Tetragonal In4AlPSb4 from first principles

The starting structure is that of InSb (F-43m), with 1/5 of the Sb replaced by P and 1/5 of the In replaced by Al in one ordered arrangement.

How was it computed?
We optimised the atoms and lattice with plane-wave r2SCAN in our DFT code, keeping the symmetry. We then ran the hybrid HSE06 (our DFT code) on the result.

Computing times, on virtual CPUs of a shared AMD EPYC server
Method | k-points | One run
r2SCAN (our DFT code) | 7×7×7 | 3 min on 1 CPU
TASK (VASP) | 7×7×7 | not given
r2SCAN+SOC (our DFT code) | 7×7×7 | 2 min on 4 CPUs
HISS (our DFT code) | 4×4×4 | 60 s on 4 CPUs
HSE06 (our DFT code) | 7×7×7 | 68 s on 16 CPUs
One run is the wall time to compute the 10-atom cell from scratch, at fixed geometry with those k-points, plus any analysis of its bands, orbitals and charges, which differs between methods.

Spin-orbit coupling is left out of the properties listed below, though the crystal holds Sb. The formation energy's elemental references include orthorhombic P. For the thermal conductivity, force constants were fitted to randomly displaced supercells, with k-meshes of their own, for the phonons' Boltzmann equation with three-phonon, four-phonon and isotope scattering. The crystal is perfect, ordered and at its 0 K volume, and conduction and scattering by electrons are left out. With r2SCAN or PBEsol, half of about 90 measured crystals came within a fifth and nine in ten within a factor of 2, not counting the softest and most anharmonic, for which no value is given. Where a gap was too narrow for Born charges, long-range dipole forces are left out, which in tests changed a value by up to about 10%. A random alloy can conduct several times less than an ordered one, and tens of times less if its masses differ widely. A learned potential lacks long-range dipole forces, and is typically 10 to 25% from DFT.

Where are the atoms?
data_In4AlPSb4
_symmetry_space_group_name_H-M 'I-4m2'
_symmetry_Int_Tables_number 119
_cell_length_a 4.488
_cell_length_b 4.488
_cell_length_c 31.733
_cell_angle_alpha 90
_cell_angle_beta 90
_cell_angle_gamma 90
loop_
_atom_site_label
_atom_site_fract_x
_atom_site_fract_y
_atom_site_fract_z
Al1 0 0 0.5
P1 0 0.5 0.25
In1 0 0 0.2933
In2 0 0 0.1006
Sb1 0 0.5 0.0468
Sb2 0.5 0 0.1535

What is known of its stability?
At 0 K, r2SCAN finds no imaginary vibration at the zone centre.

What does the calculation predict?
Property | Method and value
Band gap (eV) | r2SCAN gives 0.37, HSE06 gives 0.60
Formation energy (eV/atom) | r2SCAN gives −0.245
Volume per atom (Å³) | r2SCAN gives 31.97
Mean lattice thermal conductivity at 300 K (W/(m K)) | r2SCAN gives 11.9

In r2SCAN the valence edge is mainly Sb p; the conduction edge is mainly In s and Sb s. Local-orbital PBEsol in the program SIESTA disagrees on the band gap, giving 0.00 eV. LDA in the program VASP disagrees on the band gap, giving 0.00 eV.